Relaxed structures: Ga3PSb2

In Ga3PSb2, every Sb atom was replaced by As or Bi. Each began in the structure of Ga3PSb2, and the atoms and the lattice relaxed within its symmetry.

Ga3PSb2 (Imm2), relaxed in PBE:
{"group": "Imm2", "cell": {"a": 4.225, "b": 12.669, "c": 5.968}, "sites": [["Ga", "2a", 0, 0, 0.9682], ["Ga", "4d", 0, 0.3471, 0.0165], ["P", "2b", 0, 0.5, 0.2515], ["Sb", "4d", 0, 0.1653, 0.2486]]}

Ga3PAs2 (Imm2), relaxed in PBE:
{"group": "Imm2", "cell": {"a": 4.005, "b": 12.014, "c": 5.663}, "sites": [["As", "4d", 0, 0.166, 0.2496], ["Ga", "2a", 0, 0, 0.9885], ["Ga", "4d", 0, 0.3381, 0.0058], ["P", "2b", 0, 0.5, 0.2508]]}

Ga3PBi2 (Imm2), relaxed in PBE:
{"group": "Imm2", "cell": {"a": 4.311, "b": 12.999, "c": 6.146}, "sites": [["Bi", "4d", 0, 0.1658, 0.2467], ["Ga", "2a", 0, 0, 0.9606], ["Ga", "4d", 0, 0.3521, 0.0216], ["P", "2b", 0, 0.5, 0.2529]]}

Ga3PAs2 (Imm2), held on the lattice of Ga3PSb2, relaxed in PBE:
{"group": "Imm2", "cell": {"a": 4.229, "b": 12.671, "c": 5.964}, "sites": [["As", "4d", 0, 0.1661, 0.2502], ["Ga", "2a", 0, 0, 0.9891], ["Ga", "4d", 0, 0.3383, 0.0055], ["P", "2b", 0, 0.5, 0.2495]]}
